Computed properties of CaMg4Y (P-6m2)

CaMg4Y was derived from CaMg4Yb (P-6m2; itself made from CaMg2 by substitution) by replacing Yb by Y.

How was it computed?
The geometry is from PBEsol (VASP, 500 eV cutoff) under symmetry constraints. Single-point runs followed with LAK (VASP). Values from the machine-learned potential PET-OMat-S follow a separate relaxation.

Computing times, on virtual CPUs of a shared server
Method | k-points | One run
PBEsol (VASP) | 6×6×3 | 97 s on 2 CPUs
LAK (VASP) | 6×6×3 | 21 min on 1 CPU
PET-OMat-S | n/a | under 1 s on 1 CPU
One run is the wall time to compute the 12-atom cell from scratch, at fixed geometry with those k-points, plus any analysis of its bands, orbitals and charges, which differs between methods.

The density of states is a broadened average over interpolated bands, and can be 20% or more from the value at the Fermi level itself.

Where are the atoms?
data_CaMg4Y
_symmetry_space_group_name_H-M 'P-6m2'
_symmetry_Int_Tables_number 187
_cell_length_a 6.095
_cell_length_b 6.095
_cell_length_c 9.822
_cell_angle_alpha 90
_cell_angle_beta 90
_cell_angle_gamma 120
loop_
_atom_site_label
_atom_site_fract_x
_atom_site_fract_y
_atom_site_fract_z
Mg1 0.323 0.1615 0.5
Mg2 0.0045 0.5022 0
Mg3 0.6667 0.3333 0.2514
Ca1 0.3333 0.6667 0.31
Y1 0 0 0.1811

What does the calculation predict?
Property | Method and value
Formation energy (eV/atom) | PBEsol gives −0.095, PET-OMat-S gives −0.090
Volume per atom (Å³) | PBEsol gives 26.34, PET-OMat-S gives 26.94
Bulk modulus (GPa) | PET-OMat-S gives 36
Density of states within 0.4 eV of E_F (states/eV per atom) | PBEsol gives 0.84, LAK gives 0.67

It has no band gap in PBEsol.

What is known of its stability?
At 0 K, PET-OMat-S finds no imaginary vibration in a supercell of 48 atoms.